Mn3CrGeO7 (P63)

The starting structure is that of Mn4SiO7 (P63), with the Mn on one of its sites replaced by Cr, and Si replaced by Ge.

VASP relaxed the atoms and the lattice in PBE+U, with PBE PAW potentials (O, Cr_pv, Mn_pv, Ge_d), a 520 eV cutoff, Gaussian smearing of 0.05 eV, U = 3.7 eV on Cr d, U = 3.9 eV on Mn d and 3×3×5 k-points along the computed cell's own vectors. r2SCAN was run once at that geometry, with no U, from the same starting spins. Its potential for Cr has the 3p shell in the core. The spins are collinear and spin–orbit coupling is left out, so no moment has an orbital part. An atom's moment is the part within a sphere round it, so the atoms' moments needn't add up to the cell's. In a test, such moments on V to Ni lay typically 0.2 to 0.4 μB from measured ordered moments. In a test, a search of spin orders like the one below ended with antiparallel spins for three in four known antiferromagnets, and with parallel ones for seven in eight ferromagnets.

Computing times, on virtual CPUs of a shared Intel Xeon server
Method | k-points | Work | Runs | Total CPU time
PBE+U (VASP) | 3×3×5 | 1 cell of 24 atoms, relaxed | 5 | 1.9 h
r2SCAN (VASP) | 3×3×5 | 1 cell of 24 atoms, fixed geometry | 1 | 48 min
A total includes any relaxation, mostly from another method's geometry, and further runs for band edges, spin states, other properties or references, whose cells and meshes can differ.

In a metal, r2SCAN tends to overstate moments. The PBE+U formation energy is against the pure elements, each relaxed by the same method but with no U on Cr or Mn. It includes the fitted corrections of Wang et al. (2021) that the Materials Project uses: −0.687 eV for each O, −1.999 eV for each Cr and −1.668 eV for each Mn. In a test on known compounds, such values lay typically 0.05 eV per atom from measured enthalpies, and over 0.18 in one case of ten. It doesn't show whether the crystal is stable against other compounds.

Property | Method and value
Net spin moment of the 24-atom cell | PBE+U gives 34.00 μB, r2SCAN gives 34.00 μB
Formation energy | PBE+U gives −2.071 eV/atom
Volume | PBE+U gives 11.95 Å³ per atom

In PBE+U the state given has parallel spins, and no gap or one of under 0.1 eV. Its spins started with sizes of 4 μB on Cr and 5 μB on Mn. The crystal was first relaxed from a start with parallel spins, and two other patterns of signs were then tried at that geometry. The first state is the one given. The nearest other had antiparallel spins that cancel, and lay 12 meV per atom of Cr or Mn above it. An order that wasn't tried may lie lower. The relaxation kept the symmetry of the atoms and their starting spins. Any distortions of under 0.02 Å were then averaged out.

The crystal is hexagonal (P63). Its 24-atom cell in extended XYZ format, in Å:
24
Lattice="8.0928 0 0 -4.0464 7.0086 0 0 0 5.0547" pbc="T T T"
O 4.046 2.336 1.039
O 0 4.672 3.566
O -2.525 6.618 3.72
O 4.469 5.496 1.193
O 1.099 1.122 1.193
O 2.948 5.887 3.72
O -0.422 1.513 3.72
O 6.572 0.391 1.193
O -0.453 6.196 1.11
O 5.14 3.49 3.637
O 2.5 2.706 3.637
O 1.546 4.303 1.11
O 4.499 0.812 3.637
O -1.093 3.518 1.11
Cr 0 0 2.455
Cr 0 0 4.983
Mn 3.348 4.193 5.021
Mn 2.788 0.803 5.021
Mn 6.003 2.013 5.021
Mn -1.957 4.996 2.493
Mn 1.259 6.205 2.493
Mn 0.698 2.816 2.493
Ge 0 4.672 0.274
Ge 4.046 2.336 2.801

Spin moments in μB, in the same order of atoms:
PBE+U: 0.02 0.02 −0.07 −0.07 −0.07 −0.07 −0.07 −0.07 0.02 0.02 0.02 0.02 0.02 0.02 2.96 2.96 4.50 4.50 4.50 4.50 4.50 4.50 0.03 0.03
r2SCAN: 0.06 0.06 0.01 0.01 0.01 0.01 0.01 0.01 0.06 0.06 0.06 0.06 0.06 0.06 2.82 2.82 4.40 4.40 4.40 4.40 4.40 4.40 0.03 0.03